Relaxed structures: SnGe4Si7

The amount of P in SnGe4Si7 was varied, by putting it in place of one Si atom (site 2 of 7) in cells of 48, 24 and 12 atoms. In each cell the atoms and the lattice relaxed.

SnGe4Si7 (Cm), relaxed in LAK (VASP):
{"group": "Cm", "cell": {"a": 20.822, "b": 3.999, "c": 6.951, "beta": 109.46}, "sites": [["Ge", "2a", 0.0738, 0.5, 0.9082], ["Ge", "2a", 0.0832, 0, 0.4156], ["Ge", "2a", 0.2569, 0, 0.276], ["Ge", "2a", 0.3767, 0.5, 0.8734], ["Si", "2a", 0.0376, 0, 0.7008], ["Si", "2a", 0.0379, 0.5, 0.2078], ["Si", "2a", 0.2099, 0, 0.5464], ["Si", "2a", 0.2516, 0.5, 0.7338], ["Si", "2a", 0.3794, 0, 0.3819], ["Si", "2a", 0.4166, 0, 0.0897], ["Si", "2a", 0.4183, 0.5, 0.578], ["Sn", "2a", 0.2081, 0.5, 0.0385]]}

P substituting for Si (site 2 of 7) in SnGe4Si7 (Cm), 3.57% P, relaxed in r2SCAN (our DFT code):
48
Lattice="7.9106 -6.8927 -0.009 -7.9114 -6.8935 0.0069 -1.9682 -3.4523 -9.6624" pbc="T T T"
Si -5.923 -12.689 -8.082
P -1.971 -12.713 -8.067
Si 1.982 -12.69 -8.074
Si 3.975 -9.16 -8.059
Si 0.026 -9.145 -8.054
Si -1.969 -5.807 -8.068
Si -7.919 -9.159 -8.046
Si -3.966 -9.146 -8.049
Si -3.948 -13.794 -7.339
Si 0.003 -13.79 -7.339
Ge -5.934 -10.365 -7.292
Ge 1.992 -10.363 -7.293
Ge -1.969 -10.322 -7.285
Si -3.947 -6.894 -7.307
Si 0.016 -6.892 -7.319
Ge -1.97 -3.486 -7.291
Ge -0.017 -13.64 -4.966
Ge 0.007 -6.762 -4.952
Ge 3.971 -6.759 -4.968
Si -5.935 -10.459 -4.877
Si -1.974 -10.467 -4.865
Si 1.987 -10.458 -4.877
Ge -3.944 -6.768 -4.937
Si -1.973 -3.568 -4.875
Si -3.957 -11.469 -4.055
Si 0.003 -4.577 -4.053
Si 0.008 -11.458 -4.046
Sn -5.94 -8.061 -4.039
Sn -1.96 -8.072 -4.01
Sn 1.982 -8.066 -4.022
Sn 5.938 -8.07 -4.024
Si -3.948 -4.579 -4.047
Ge 0 -11.498 -1.593
Ge -3.956 -4.597 -1.608
Ge 0.001 -4.595 -1.613
Ge 3.957 -4.599 -1.621
Ge -5.944 -8.032 -1.438
Ge -1.98 -8.036 -1.401
Ge 1.986 -8.032 -1.408
Ge 5.935 -8.036 -1.431
Si 5.93 -5.72 -0.754
Si -3.967 -9.22 -0.749
Si 0.002 -9.224 -0.712
Si 3.963 -9.222 -0.739
Si -5.928 -5.72 -0.742
Si -1.976 -5.71 -0.745
Si 1.979 -5.709 -0.749
Si 0.001 -2.326 -0.736

P substituting for Si (site 2 of 7) in SnGe4Si7 (Cm), 3.57% P, relaxed in PBE (our DFT code):
48
Lattice="7.978 -6.9604 -0.0076 -7.9788 -6.9612 0.0103 -1.9838 -3.4829 -9.7466" pbc="T T T"
Si -5.973 -12.814 -8.152
P -1.987 -12.838 -8.138
Si 1.999 -12.816 -8.144
Si -7.986 -9.242 -8.114
Si -4.001 -9.226 -8.117
Si 0.028 -9.225 -8.122
Si 4.01 -9.243 -8.129
Si -1.985 -5.864 -8.14
Si -3.98 -13.93 -7.407
Si 0.003 -13.926 -7.407
Ge -5.983 -10.464 -7.353
Ge 2.009 -10.462 -7.356
Si -3.98 -6.958 -7.379
Si 0.018 -6.956 -7.391
Ge -1.986 -3.517 -7.355
Ge -1.986 -10.422 -7.348
Ge -0.018 -13.773 -5.011
Ge -3.977 -6.831 -4.986
Ge 0.008 -6.825 -5.002
Ge 4.006 -6.823 -5.016
Si -5.985 -10.563 -4.913
Si -1.99 -10.572 -4.901
Si 2.004 -10.562 -4.914
Si -1.99 -3.605 -4.914
Si -3.991 -11.578 -4.089
Si 0.009 -11.567 -4.081
Sn 5.989 -8.153 -4.055
Sn -5.989 -8.142 -4.072
Sn 1.998 -8.148 -4.056
Si -3.981 -4.62 -4.084
Si 0.004 -4.618 -4.09
Sn -1.975 -8.153 -4.042
Ge 0 -11.612 -1.604
Ge -3.989 -4.641 -1.62
Ge 0.001 -4.638 -1.625
Ge 3.991 -4.643 -1.634
Ge -5.995 -8.109 -1.441
Ge -1.997 -8.113 -1.403
Ge 2.003 -8.109 -1.411
Ge 5.986 -8.114 -1.432
Si 5.98 -5.773 -0.752
Si -4.001 -9.314 -0.746
Si 0.002 -9.318 -0.711
Si 3.997 -9.316 -0.737
Si -5.978 -5.773 -0.739
Si -1.992 -5.762 -0.742
Si 1.996 -5.761 -0.746
Si 0.002 -2.351 -0.736

P substituting for Si (site 2 of 7) in SnGe4Si7 (Cm), 7.14% P, relaxed in r2SCAN (our DFT code):
24
Lattice="7.921 0.0157 0.0046 3.9469 -6.8756 -0.0017 -1.9792 3.4278 -9.6266" pbc="T T T"
Si 3.925 -2.253 -8.025
Si 7.938 -2.239 -8.022
P 1.971 1.07 -8.04
Si 5.931 1.108 -8.039
Ge 9.894 -3.458 -7.26
Ge 5.937 -3.415 -7.267
Si -0.005 0 -7.294
Si 3.952 0.005 -7.313
Si 5.928 -3.561 -4.857
Si 9.891 -3.55 -4.852
Ge 0.017 0.13 -4.919
Ge 3.929 0.149 -4.949
Si 3.951 -4.556 -4.036
Si 7.91 -4.551 -4.041
Sn 1.989 -1.186 -3.981
Sn 5.921 -1.157 -4.041
Ge 3.955 -4.592 -1.59
Ge 7.911 -4.58 -1.605
Ge 1.981 -1.142 -1.382
Ge 5.934 -1.126 -1.414
Si 5.936 -5.698 -0.745
Si 9.893 -5.688 -0.745
Si 3.964 -2.323 -0.706
Si 7.912 -2.311 -0.736

P substituting for Si (site 2 of 7) in SnGe4Si7 (Cm), 7.14% P, relaxed in PBE (our DFT code):
24
Lattice="7.9889 0.0157 0.0067 3.9808 -6.9454 0.0025 -1.9986 3.4671 -9.7161" pbc="T T T"
Si 3.956 -2.266 -8.096
Si 8.006 -2.251 -8.094
P 1.984 1.082 -8.12
Si 5.978 1.115 -8.11
Si -0.007 0.002 -7.373
Si 3.981 0.008 -7.388
Ge 9.976 -3.493 -7.323
Ge 5.989 -3.443 -7.329
Ge 0.018 0.137 -4.974
Ge 3.957 0.155 -5
Si 5.979 -3.595 -4.893
Si 9.975 -3.586 -4.889
Si 3.984 -4.597 -4.073
Si 7.977 -4.593 -4.075
Sn 5.97 -1.165 -4.079
Sn 2.003 -1.2 -4.014
Ge 3.989 -4.64 -1.603
Ge 7.98 -4.627 -1.613
Ge 1.996 -1.154 -1.384
Ge 5.987 -1.137 -1.418
Si 5.988 -5.755 -0.739
Si 9.978 -5.743 -0.738
Si 3.998 -2.35 -0.71
Si 7.98 -2.34 -0.73

P substituting for Si (site 2 of 7) in SnGe4Si7 (Cm), 14.3% P, relaxed in r2SCAN (our DFT code):
12
Lattice="3.9718 -0.0022 -0.0005 -0.0038 6.9035 0.0153 -1.9851 -3.4242 9.5159" pbc="T T T"
Si 1.984 1.222 1.586
P 0 4.518 1.603
Ge -0.003 0.031 2.307
Si 1.983 3.473 2.278
Si 0 -0.113 4.704
Ge 1.985 3.612 4.651
Si 1.986 -1.097 5.514
Sn -0.001 2.279 5.554
Ge 1.985 -1.141 7.947
Ge -0.002 2.318 8.179
Si -0.001 -2.251 8.769
Si 1.984 1.121 8.838

P substituting for Si (site 2 of 7) in SnGe4Si7 (Cm), 14.3% P, relaxed in PBE (our DFT code):
12
Lattice="4.0109 -0.0011 0.0003 -0.0019 6.9628 0.0183 -2.0036 -3.4504 9.6081" pbc="T T T"
Si 2.005 1.239 1.599
P 0 4.552 1.616
Ge 0 0.034 2.334
Si 2.004 3.504 2.293
Ge 2.006 3.648 4.691
Si 0.002 -0.113 4.757
Si 2.007 -1.1 5.567
Sn 0 2.3 5.612
Ge 2.006 -1.15 8.024
Ge 0 2.34 8.268
Si 0 -2.264 8.859
Si 2.006 1.13 8.93
